Relaxed structures: Al3As2Sb

In Al3As2Sb, one Sb atom in 5 was replaced by Si, Se or Te. All runs used one cell of 30 atoms, in which the atoms and the lattice relaxed.

Al3As2Sb (Cm), relaxed in PBEsol (VASP):
{"group": "Cm", "cell": {"a": 7.15, "b": 12.391, "c": 4.129, "beta": 125.25}, "sites": [["Al", "2a", 0.0256, 0, 0.0256], ["Al", "4b", 0.4875, 0.176, 0.9875], ["As", "4b", 0.2509, 0.1687, 0.2509], ["Sb", "2a", 0.2475, 0.5, 0.2476]]}

Si substituting for Sb in Al3As2Sb (Cm), 1 in 5, relaxed in PBEsol (VASP):
30
Lattice="-6.0744 2.942 -6.1847 6.0744 -2.942 -6.1847 -8.084 -5.8519 0" pbc="T T T"
As -4.033 -1.427 -10.304
As -0.006 -1.448 -10.302
Al -6.058 -2.853 -10.195
Al -2.031 -2.863 -10.165
Al -8.088 -5.778 -8.367
Al -4.05 0.08 -8.357
As -10.109 -4.363 -8.292
As -6.036 -4.396 -8.274
As -2.029 -4.42 -8.266
Al -4.047 -5.896 -8.222
Si -4.022 -7.251 -6.185
Sb -0.051 -7.312 -6.185
Al -10.151 -3.097 -6.185
Al -6.082 -3.109 -6.185
Al -1.972 -3.126 -6.185
Al 2.214 -3.024 -6.185
Al 5.869 -3.045 -6.185
Sb -8.109 -1.408 -6.185
Sb -4.018 -1.444 -6.185
Sb 0.08 -1.438 -6.185
Al -4.047 -5.896 -4.148
As -10.109 -4.363 -4.078
As -6.036 -4.396 -4.095
As -2.029 -4.42 -4.104
Al -8.088 -5.778 -4.003
Al -4.05 0.08 -4.012
Al -6.058 -2.853 -2.174
Al -2.031 -2.863 -2.204
As -4.033 -1.427 -2.065
As -0.006 -1.448 -2.068

Se substituting for Sb in Al3As2Sb (Cm), 1 in 5, relaxed in PBEsol (VASP):
30
Lattice="-6.1681 2.9032 -6.1677 6.1681 -2.9032 -6.1677 -8.2152 -5.7873 0" pbc="T T T"
As -4.087 -1.408 -10.251
As -0.046 -1.446 -10.262
Al -6.121 -2.819 -10.164
Al -2.083 -2.845 -10.143
Al -8.212 -5.703 -8.348
Al -4.103 -5.743 -8.308
As -10.276 -4.35 -8.271
Al -4.132 0.1 -8.31
As -6.137 -4.359 -8.231
As -2.043 -4.397 -8.228
Se -4.105 -7.229 -6.168
Sb -0.045 -7.226 -6.168
Al -1.999 -3.06 -6.168
Al -10.311 -3.042 -6.168
Al -6.166 -3.025 -6.168
Al 2.119 -3.015 -6.168
Sb -8.25 -1.423 -6.168
Sb -4.074 -1.445 -6.168
Sb 0.054 -1.413 -6.168
Al -6.244 2.776 -6.168
As -6.137 -4.359 -4.104
As -2.043 -4.397 -4.108
As -10.276 -4.35 -4.065
Al -8.212 -5.703 -3.988
Al -4.103 -5.743 -4.028
Al -4.132 0.1 -4.025
Al -6.121 -2.819 -2.171
Al -2.083 -2.845 -2.192
As -4.087 -1.408 -2.084
As -0.046 -1.446 -2.073

Te substituting for Sb in Al3As2Sb (Cm), 1 in 5, relaxed in PBEsol (VASP):
30
Lattice="-6.2102 2.9169 -6.1927 6.2102 -2.9169 -6.1927 -8.2699 -5.8118 0" pbc="T T T"
As -4.125 -1.452 -10.28
As -0.02 -1.468 -10.285
Al -6.19 -2.828 -10.203
Al -2.079 -2.848 -10.203
Al -8.267 -5.729 -8.379
Al -4.13 -5.687 -8.449
Al -4.15 0.09 -8.36
As -10.342 -4.376 -8.284
As -6.201 -4.364 -8.273
As -2.05 -4.381 -8.272
Te -4.13 -7.259 -6.193
Sb 0 -7.251 -6.193
Al -10.355 -3.055 -6.193
Al -2.051 -3.056 -6.193
Al 2.01 -3.113 -6.193
Al -6.201 -3.04 -6.193
Sb -8.285 -1.437 -6.193
Sb -4.123 -1.437 -6.193
Sb 0.013 -1.421 -6.193
Al -6.156 2.713 -6.193
As -10.342 -4.376 -4.101
As -6.201 -4.364 -4.113
As -2.05 -4.381 -4.114
Al -8.267 -5.729 -4.006
Al -4.15 0.09 -4.025
Al -4.13 -5.687 -3.936
Al -6.19 -2.828 -2.183
Al -2.079 -2.848 -2.183
As -4.125 -1.452 -2.105
As -0.02 -1.468 -2.1
